Relaxed structures: Cu2In2SSe3

In Cu2In2SSe3, every In atom was replaced by Al, Ga or Tl. Each began in the structure of Cu2In2SSe3, and the atoms and the lattice relaxed within its symmetry.

Cu2Tl2SSe3 (C2), held on the lattice of Cu2In2SSe3, relaxed in LDA (VASP):
{"group": "C2", "cell": {"a": 12.669, "b": 5.636, "c": 5.644, "beta": 116.37}, "sites": [["Cu", "4c", 0.1182, 0.8844, 0.8521], ["S", "2b", 0, 0.082, 0.5], ["Se", "2a", 0, 0.6734, 0], ["Se", "4c", 0.2494, 0.621, 0.8031], ["Tl", "4c", 0.1244, 0.3668, 0.3764]]}
